Crystal record: NbOTe (Pmn21)

This crystal was derived from TaOSe (Pmn21; itself made from NbO2 by substitution) by replacing Se by Te, then replacing Ta by Nb.

The geometry is from PBEsol (VASP, 520 eV cutoff) under symmetry constraints. Values from the machine-learned potential PET-OMat-S follow a separate relaxation.

Computing times, on virtual CPUs of a shared server
Method | k-points | One run
PBEsol (VASP) | 11×7×7 | 2.6 min on 1 CPU
r2SCAN (VASP) | 11×7×7 | 9.4 min on 1 CPU
PET-OMat-S | n/a | under 1 s on 1 CPU
One run is the wall time to compute the 6-atom cell from scratch, at fixed geometry with those k-points, plus any analysis of its bands, orbitals and charges, which differs between methods.

A machine-learned potential finds that this structure, once disturbed, distorts and gains at least 26 meV per atom. The density of states is a broadened average over interpolated bands, and can be 20% or more from the value at the Fermi level itself.

data_NbOTe
_symmetry_space_group_name_H-M 'Pmn21'
_symmetry_Int_Tables_number 31
_cell_length_a 3.533
_cell_length_b 5.361
_cell_length_c 5.582
_cell_angle_alpha 90
_cell_angle_beta 90
_cell_angle_gamma 90
loop_
_atom_site_label
_atom_site_fract_x
_atom_site_fract_y
_atom_site_fract_z
O1 0 0.397 0.2799
Te1 0 0.1125 0.7587
Nb1 0 0.5878 0.9614

At 0 K, PET-OMat-S finds it unstable, with imaginary vibration in a supercell of 48 atoms (down to 147i cm⁻¹).

Property | Method and value
Formation energy (eV/atom) | PBEsol gives −1.325
Volume per atom (Å³) | PBEsol gives 17.62, PET-OMat-S gives 18.54
Bulk modulus (GPa) | PET-OMat-S gives 92
Density of states at E_F (states/eV per atom) | PBEsol gives 0.63

It has no band gap in PBEsol, and the states at the Fermi level are mainly Nb d.